Relaxed structures: Cd2SSe

The S and Se atoms of Cd2SSe were arranged in different patterns on the sites that they share. All patterns used one cell of 16 atoms with 8 of these sites, and the atoms and the lattice relaxed.

Cd2SSe (P3m1), P3m1 order with 25% unlike pairs, relaxed in PBEsol (VASP):
{"group": "P3m1", "cell": {"a": 4.217, "c": 13.761}, "sites": [["Cd", "1a", 0, 0, 0.2606], ["Cd", "1a", 0, 0, 0.7393], ["Cd", "1c", "2/3", "1/3", 0.5001], ["Cd", "1c", "2/3", "1/3", 0.9998], ["S", "1a", 0, 0, 0.5556], ["S", "1c", "2/3", "1/3", 0.3159], ["Se", "1a", 0, 0, 0.0685], ["Se", "1c", "2/3", "1/3", 0.8083]]}

Cd2SSe (P3m1), P3m1 order with 50% unlike pairs, relaxed in PBEsol (VASP):
{"group": "P3m1", "cell": {"a": 4.216, "c": 6.884}, "sites": [["Cd", "1a", 0, 0, 0.5112], ["Cd", "1c", "2/3", "1/3", 0.9892], ["S", "1a", 0, 0, 0.8783], ["Se", "1c", "2/3", "1/3", 0.373]]}

Cd2SSe (P3m1), P3m1 order with 38% unlike pairs, relaxed in PBEsol (VASP):
{"group": "P3m1", "cell": {"a": 4.216, "c": 27.532}, "sites": [["Cd", "1a", 0, 0, 0.1235], ["Cd", "1a", 0, 0, 0.3735], ["Cd", "1a", 0, 0, 0.6238], ["Cd", "1a", 0, 0, 0.8736], ["Cd", "1c", "2/3", "1/3", 0.004], ["Cd", "1c", "2/3", "1/3", 0.254], ["Cd", "1c", "2/3", "1/3", 0.504], ["Cd", "1c", "2/3", "1/3", 0.7433], ["S", "1a", 0, 0, 0.0317], ["S", "1a", 0, 0, 0.2817], ["S", "1a", 0, 0, 0.5317], ["S", "1c", "2/3", "1/3", 0.6515], ["Se", "1a", 0, 0, 0.7779], ["Se", "1c", "2/3", "1/3", 0.158], ["Se", "1c", "2/3", "1/3", 0.408], ["Se", "1c", "2/3", "1/3", 0.908]]}

Cd2SSe (P3m1), P3m1 order with 12% unlike pairs, relaxed in PBEsol (VASP):
{"group": "P3m1", "cell": {"a": 4.217, "c": 27.519}, "sites": [["Cd", "1a", 0, 0, 0.1251], ["Cd", "1a", 0, 0, 0.3645], ["Cd", "1a", 0, 0, 0.6249], ["Cd", "1a", 0, 0, 0.8855], ["Cd", "1c", "2/3", "1/3", 0.0053], ["Cd", "1c", "2/3", "1/3", 0.2449], ["Cd", "1c", "2/3", "1/3", 0.4947], ["Cd", "1c", "2/3", "1/3", 0.7551], ["S", "1a", 0, 0, 0.033], ["S", "1a", 0, 0, 0.2726], ["S", "1c", "2/3", "1/3", 0.1528], ["S", "1c", "2/3", "1/3", 0.9132], ["Se", "1a", 0, 0, 0.5291], ["Se", "1a", 0, 0, 0.7895], ["Se", "1c", "2/3", "1/3", 0.399], ["Se", "1c", "2/3", "1/3", 0.6593]]}
